Relaxed structures: HgCdSeTe

In HgCdSeTe, a fraction x of the Te atoms was replaced by S. Every composition used one cell of 16 atoms with 4 of these sites, and the atoms and the lattice relaxed.

Hg2Cd2Se2TeS (Cmm2), relaxed in PBE (VASP):
{"group": "Cmm2", "cell": {"a": 8.857, "b": 8.905, "c": 6.253}, "sites": [["Cd", "4e", 0, 0.2705, 0.9989], ["Hg", "4d", 0.2436, 0.5, 0.5021], ["S", "2b", 0, 0.5, 0.2525], ["Se", "4c", 0.25, 0.25, 0.7537], ["Te", "2a", 0, 0, 0.238]]}
